Relaxed structures: LaCu3Ga4

One point defect at a time was put into LaCu3Ga4: Ga-on-Cu antisite (8-fold site); Cu-on-Ga antisite. The perfect cell has 32 atoms. Its lattice was held, and the atoms relaxed.

A neutral Ga-on-Cu antisite (8-fold site) in LaCu3Ga4 (P4/mmm), 32-atom cell, relaxed in r2SCAN:
{"group": "I4/mmm", "cell": {"a": 8.299, "c": 16.052}, "sites": [["Cu", "2b", 0, 0, 0.5], ["Cu", "4c", 0, 0.5, 0], ["Cu", "16m", 0.2491, 0.2491, 0.3259], ["Ga", "2a", 0, 0, 0], ["Ga", "16n", 0, 0.2482, 0.4137], ["Ga", "16n", 0, 0.2598, 0.0894], ["La", "4d", 0, 0.5, 0.25], ["La", "4e", 0, 0, 0.2486]]}

A neutral Ga-on-Cu antisite (8-fold site) in LaCu3Ga4 (P4/mmm), 32-atom cell, relaxed in PBEsol:
{"group": "I4/mmm", "cell": {"a": 8.253, "c": 15.918}, "sites": [["Cu", "2b", 0, 0, 0.5], ["Cu", "4c", 0, 0.5, 0], ["Cu", "16m", 0.249, 0.249, 0.3253], ["Ga", "2a", 0, 0, 0], ["Ga", "16n", 0, 0.2482, 0.4129], ["Ga", "16n", 0, 0.2596, 0.0903], ["La", "4d", 0, 0.5, 0.25], ["La", "4e", 0, 0, 0.2486]]}

A neutral Cu-on-Ga antisite in LaCu3Ga4 (P4/mmm), 32-atom cell, relaxed in r2SCAN:
32
Lattice="0 8.2988 0 -8.2988 0 0 4.1494 4.1494 8.0262" pbc="T T T"
La -4.149 4.149 0.03
La -4.149 8.299 0.03
Cu -6.239 2.075 1.201
Cu -2.06 2.075 1.201
Cu -6.227 6.224 1.248
Cu -2.072 6.224 1.248
Ga -4.149 2.075 2.635
Ga -6.277 4.086 2.633
Ga -2.022 4.086 2.633
Ga -4.149 6.224 2.63
Ga 0 6.224 2.63
Ga -6.277 8.362 2.633
Ga -2.022 8.362 2.633
Cu 0 2.075 2.684
Cu -4.149 4.146 3.989
Cu 0 4.162 4.027
Cu -4.149 8.302 3.989
Cu 0 8.286 4.027
Ga -2.073 4.136 5.389
Ga 2.073 4.136 5.389
Ga -4.149 6.224 5.364
Ga 0 6.224 5.403
Ga -2.073 8.312 5.389
Ga 2.073 8.312 5.389
Ga -4.149 10.373 5.396
Ga 0 10.373 5.367
Cu -2.081 6.224 6.787
Cu 2.081 6.224 6.787
Cu -2.069 10.373 6.818
Cu 2.069 10.373 6.818
La -4.149 4.152 8.01
La -4.149 8.296 8.01

A neutral Cu-on-Ga antisite in LaCu3Ga4 (P4/mmm), 32-atom cell, relaxed in PBEsol:
32
Lattice="0 8.2525 0 -8.2525 0 0 4.1263 4.1263 7.9592" pbc="T T T"
La -4.126 4.126 0.023
La -4.126 8.253 0.023
Cu -6.206 2.063 1.179
Cu -2.046 2.063 1.179
Cu -6.194 6.189 1.23
Cu -2.058 6.189 1.23
Ga -4.126 2.063 2.592
Ga -6.248 4.06 2.601
Ga -2.005 4.06 2.601
Ga -4.126 6.189 2.594
Ga 0 6.189 2.602
Ga -6.248 8.319 2.601
Ga -2.005 8.319 2.601
Cu 0 2.063 2.653
Cu -4.126 4.12 3.95
Cu 0 4.141 4.004
Cu 0 8.238 4.004
Cu -4.126 8.258 3.95
Ga -4.126 6.189 5.328
Ga 0 10.316 5.329
Ga -2.067 4.114 5.356
Ga 2.067 4.114 5.356
Ga 0 6.189 5.374
Ga -2.067 8.265 5.356
Ga 2.067 8.265 5.356
Ga -4.126 10.316 5.362
Cu -2.072 6.189 6.739
Cu 2.072 6.189 6.739
Cu -2.058 10.316 6.772
Cu 2.058 10.316 6.772
La -4.126 4.131 7.945
La -4.126 8.248 7.945
